Relaxed structures: CoFe

In CoFe at 6 GPa, every Fe atom was replaced by Mn, Cu or Ru. Each began in the structure of CoFe, and the atoms and the lattice relaxed at 6 GPa within its symmetry.

CoFe (Cmmm), at 6 GPa, spin-polarized, relaxed in PBEsol (GPAW):
{"group": "Cmmm", "cell": {"a": 2.764, "b": 3.958, "c": 3.926}, "sites": [["Co", "2a", 0, 0, 0], ["Fe", "2c", 0, 0.5, 0.5]]}

CoMn (Cmmm), at 6 GPa, spin-polarized, relaxed in PBEsol (GPAW):
{"group": "Cmmm", "cell": {"a": 2.673, "b": 3.978, "c": 3.964}, "sites": [["Co", "2a", 0, 0, 0], ["Mn", "2c", 0, 0.5, 0.5]]}

CoCu (Cmmm), at 6 GPa, spin-polarized, relaxed in PBEsol (GPAW):
{"group": "Cmmm", "cell": {"a": 2.593, "b": 4.008, "c": 4.132}, "sites": [["Co", "2a", 0, 0, 0], ["Cu", "2c", 0, 0.5, 0.5]]}

CoRu (Cmmm), at 6 GPa, spin-polarized, relaxed in PBEsol (GPAW):
{"group": "Cmmm", "cell": {"a": 2.682, "b": 4.299, "c": 4.207}, "sites": [["Co", "2a", 0, 0, 0], ["Ru", "2c", 0, 0.5, 0.5]]}
